Relaxed structures: Pd3Te2

Films of Pd3Te2 with (010) faces were cut to different thicknesses. Each has the bulk's composition, and bare surfaces. The in-plane lattice was held at the bulk's, and all atoms relaxed.

Pd3Te2 (Ibam), relaxed in r2SCAN:
{"group": "Ibam", "cell": {"a": 6.56, "b": 10.963, "c": 5.565}, "sites": [["Pd", "4a", 0, 0, 0.25], ["Pd", "8j", 0.1507, 0.3905, 0.5], ["Te", "8j", 0.2483, 0.3541, 0]]}

Pd3Te2 (Ibam), relaxed in PBEsol:
{"group": "Ibam", "cell": {"a": 6.481, "b": 10.934, "c": 5.434}, "sites": [["Pd", "4a", 0, 0, 0.25], ["Pd", "8j", 0.1423, 0.3937, 0], ["Te", "8j", 0.2458, 0.1507, 0]]}

The (010) surface of Pd3Te2 (Ibam), 5.5 Å film, relaxed in r2SCAN:
10
Lattice="5.5658 0 0 0 6.5589 0 0 0 16.2947" pbc="T T F"
Te 2.783 1.629 6.49
Te 0 4.93 6.49
Pd 0 0.94 7.089
Pd 2.783 5.618 7.089
Pd 1.391 3.279 8.147
Pd 4.174 3.279 8.147
Pd 2.783 0.94 9.206
Pd 0 5.618 9.206
Te 0 1.629 9.805
Te 2.783 4.93 9.805

The (010) surface of Pd3Te2 (Ibam), 5.5 Å film, relaxed in PBEsol:
10
Lattice="5.434 0 0 0 6.4808 0 0 0 16.2947" pbc="T T F"
Te 2.717 1.618 6.473
Te 0 4.863 6.473
Pd 0 0.917 7.098
Pd 2.717 5.563 7.098
Pd 1.358 3.24 8.147
Pd 4.075 3.24 8.147
Pd 2.717 0.917 9.197
Pd 0 5.563 9.197
Te 0 1.618 9.822
Te 2.717 4.863 9.822

The (010) surface of Pd3Te2 (Ibam), 10.9 Å film, relaxed in r2SCAN:
20
Lattice="5.5658 0 0 0 6.5589 0 0 0 21.7611" pbc="T T F"
Te 2.783 1.645 6.5
Te 0 4.913 6.5
Pd 0 0.862 7.114
Pd 2.783 5.697 7.114
Pd 1.391 3.279 8.123
Pd 4.174 3.279 8.123
Pd 2.783 1.056 9.344
Pd 0 5.503 9.344
Te 0 1.612 9.78
Te 2.783 4.947 9.78
Te 2.783 1.668 11.981
Te 0 4.891 11.981
Pd 0 2.223 12.417
Pd 2.783 4.336 12.417
Pd 1.391 0 13.638
Pd 4.174 0 13.638
Pd 2.783 2.417 14.647
Pd 0 4.142 14.647
Te 0 1.634 15.261
Te 2.783 4.925 15.261

The (010) surface of Pd3Te2 (Ibam), 10.9 Å film, relaxed in PBEsol:
20
Lattice="5.434 0 0 0 6.4808 0 0 0 21.7611" pbc="T T F"
Te 2.717 1.638 6.47
Te 0 4.843 6.47
Pd 0 0.838 7.132
Pd 2.717 5.643 7.132
Pd 1.358 3.24 8.124
Pd 4.075 3.24 8.124
Pd 2.717 0.995 9.321
Pd 0 5.486 9.321
Te 0 1.629 9.816
Te 2.717 4.852 9.816
Te 2.717 1.612 11.945
Te 0 4.869 11.945
Pd 0 2.246 12.44
Pd 2.717 4.235 12.44
Pd 1.358 0 13.637
Pd 4.075 0 13.637
Pd 2.717 2.403 14.629
Pd 0 4.078 14.629
Te 0 1.602 15.291
Te 2.717 4.878 15.291

The (010) surface of Pd3Te2 (Ibam), 16.4 Å film, relaxed in r2SCAN:
30
Lattice="5.5658 0 0 0 6.5589 0 0 0 27.2275" pbc="T T F"
Te 2.783 1.62 6.514
Te 0 4.939 6.514
Pd 0 0.888 7.117
Pd 2.783 5.671 7.117
Pd 1.391 3.279 8.109
Pd 4.174 3.279 8.109
Pd 2.783 1.068 9.343
Pd 0 5.491 9.343
Te 0 1.619 9.752
Te 2.783 4.94 9.752
Te 2.783 1.647 11.992
Te 0 4.912 11.992
Pd 0 2.304 12.422
Pd 2.783 4.255 12.422
Pd 1.391 0 13.614
Pd 4.174 0 13.614
Pd 2.783 2.304 14.806
Pd 0 4.255 14.806
Te 0 1.647 15.236
Te 2.783 4.912 15.236
Te 2.783 1.619 17.475
Te 0 4.94 17.475
Pd 0 1.068 17.884
Pd 2.783 5.491 17.884
Pd 1.391 3.279 19.118
Pd 4.174 3.279 19.118
Pd 2.783 0.888 20.11
Pd 0 5.671 20.11
Te 0 1.62 20.714
Te 2.783 4.939 20.714

The (010) surface of Pd3Te2 (Ibam), 16.4 Å film, relaxed in PBEsol:
30
Lattice="5.434 0 0 0 6.4808 0 0 0 27.2275" pbc="T T F"
Te 2.717 1.623 6.469
Te 0 4.858 6.469
Pd 0 0.844 7.142
Pd 2.717 5.637 7.142
Pd 1.358 3.24 8.108
Pd 4.075 3.24 8.108
Pd 2.717 0.996 9.331
Pd 0 5.485 9.331
Te 0 1.64 9.797
Te 2.717 4.841 9.797
Te 2.717 1.602 11.961
Te 0 4.878 11.961
Pd 0 2.308 12.457
Pd 2.717 4.173 12.457
Pd 1.358 0 13.614
Pd 4.075 0 13.614
Pd 2.717 2.308 14.77
Pd 0 4.173 14.77
Te 0 1.602 15.266
Te 2.717 4.878 15.266
Te 2.717 1.64 17.43
Te 0 4.841 17.43
Pd 0 0.996 17.896
Pd 2.717 5.485 17.896
Pd 1.358 3.24 19.119
Pd 4.075 3.24 19.119
Pd 2.717 0.844 20.086
Pd 0 5.637 20.086
Te 0 1.623 20.759
Te 2.717 4.858 20.759

The (010) surface of Pd3Te2 (Ibam), 21.9 Å film, relaxed in r2SCAN:
40
Lattice="5.5658 0 0 0 6.5589 0 0 0 32.6939" pbc="T T F"
Te 2.783 1.634 6.474
Te 0 4.924 6.474
Pd 0 0.867 7.096
Pd 2.783 5.692 7.096
Pd 1.391 3.279 8.09
Pd 4.174 3.279 8.09
Pd 2.783 1.054 9.329
Pd 0 5.505 9.329
Te 0 1.625 9.742
Te 2.783 4.934 9.742
Te 2.783 1.658 11.974
Te 0 4.901 11.974
Pd 0 2.289 12.409
Pd 2.783 4.27 12.409
Pd 1.391 0 13.58
Pd 4.174 0 13.58
Pd 2.783 2.296 14.813
Pd 0 4.263 14.813
Te 0 1.644 15.191
Te 2.783 4.915 15.191
Te 2.783 1.635 17.503
Te 0 4.923 17.503
Pd 0 0.983 17.881
Pd 2.783 5.576 17.881
Pd 1.391 3.279 19.114
Pd 4.174 3.279 19.114
Pd 2.783 0.99 20.285
Pd 0 5.569 20.285
Te 0 1.621 20.719
Te 2.783 4.938 20.719
Te 2.783 1.655 22.952
Te 0 4.904 22.952
Pd 0 2.225 23.365
Pd 2.783 4.334 23.365
Pd 1.391 0 24.604
Pd 4.174 0 24.604
Pd 2.783 2.413 25.598
Pd 0 4.146 25.598
Te 0 1.645 26.219
Te 2.783 4.914 26.219

The (010) surface of Pd3Te2 (Ibam), 21.9 Å film, relaxed in PBEsol:
40
Lattice="5.434 0 0 0 6.4808 0 0 0 32.6939" pbc="T T F"
Te 2.717 1.631 6.457
Te 0 4.85 6.457
Pd 0 0.84 7.133
Pd 2.717 5.641 7.133
Pd 1.358 3.24 8.107
Pd 4.075 3.24 8.107
Pd 2.717 0.982 9.321
Pd 0 5.499 9.321
Te 0 1.645 9.802
Te 2.717 4.836 9.802
Te 2.717 1.606 11.947
Te 0 4.875 11.947
Pd 0 2.306 12.458
Pd 2.717 4.175 12.458
Pd 1.358 0 13.594
Pd 4.075 0 13.594
Pd 2.717 2.324 14.781
Pd 0 4.157 14.781
Te 0 1.588 15.247
Te 2.717 4.893 15.247
Te 2.717 1.653 17.447
Te 0 4.828 17.447
Pd 0 0.917 17.913
Pd 2.717 5.564 17.913
Pd 1.358 3.24 19.099
Pd 4.075 3.24 19.099
Pd 2.717 0.935 20.236
Pd 0 5.546 20.236
Te 0 1.635 20.747
Te 2.717 4.846 20.747
Te 2.717 1.596 22.892
Te 0 4.885 22.892
Pd 0 2.258 23.373
Pd 2.717 4.223 23.373
Pd 1.358 0 24.587
Pd 4.075 0 24.587
Pd 2.717 2.4 25.561
Pd 0 4.081 25.561
Te 0 1.61 26.237
Te 2.717 4.871 26.237
